Crystal record: Pd3In2 (R-3m)

Pd3In2 was built from Li3In2 (R-3m) by replacing Li by Pd.

Method
Structure relaxed by PBE in the program VASP. Relaxed separately: the machine-learned potential PET-OMat-S.

Computing times, on virtual CPUs of a shared server
Method | k-points | One run
PBE (VASP) | 9×9×9 | 1.7 min on 1 CPU
LAK (VASP) | 9×9×9 | 3.1 min on 2 CPUs
PET-OMat-S | n/a | under 1 s on 1 CPU
One run is the wall time to compute the 5-atom cell from scratch, at fixed geometry with those k-points, plus any analysis of its bands, orbitals and charges, which differs between methods.

A machine-learned potential finds that this structure, once disturbed, distorts and gains at least 93 meV per atom. The plasma energy is the unscreened one, from the bands' slopes on the Fermi surface, which was sampled on a fine grid of its own, and not on the k-mesh. It is not the plasmon's energy, which is shifted by transitions between bands. Among metals that have been measured, Drude fits to optical data mostly come within 10% of such values for simple and noble metals. They are up to about 40% lower for transition metals and their compounds, and lower still for strongly correlated ones. The mean over directions is a root mean square. The product ρλ of resistivity and mean free path follows from the Fermi surface alone, which was sampled on a fine grid of its own, and not on the k-mesh. It assumes one mean free path λ for all electrons, and gives neither ρ nor λ by itself. The smaller it is, the less resistivity a thin film's or wire's surfaces add. As a guide to real films it is rough: among metals that have been measured, fits to resistivity against thickness match it for some, and are larger for most, at times tenfold. The mean over directions is a harmonic one.

Structure
data_Pd3In2
_symmetry_space_group_name_H-M 'R-3m'
_symmetry_Int_Tables_number 166
_cell_length_a 4.625
_cell_length_b 4.625
_cell_length_c 14.459
_cell_angle_alpha 90
_cell_angle_beta 90
_cell_angle_gamma 120
loop_
_atom_site_label
_atom_site_fract_x
_atom_site_fract_y
_atom_site_fract_z
Pd1 0 0 0.405
Pd2 0 0 0
In1 0 0 0.2182

Stability
At 0 K, PET-OMat-S finds almost no stiffness against one strain.

Properties
Property | PBE | PET-OMat-S
Formation energy (eV/atom) | −0.356 | −0.373
Volume per atom (Å³) | 17.86 | 17.89
Drude plasma energy (mean over directions), in eV | 6.78 | n/a
Resistivity times mean free path, ρλ (mean over directions), in 10⁻¹⁶ Ω m² | 9.4 | n/a

It has no band gap in PBE.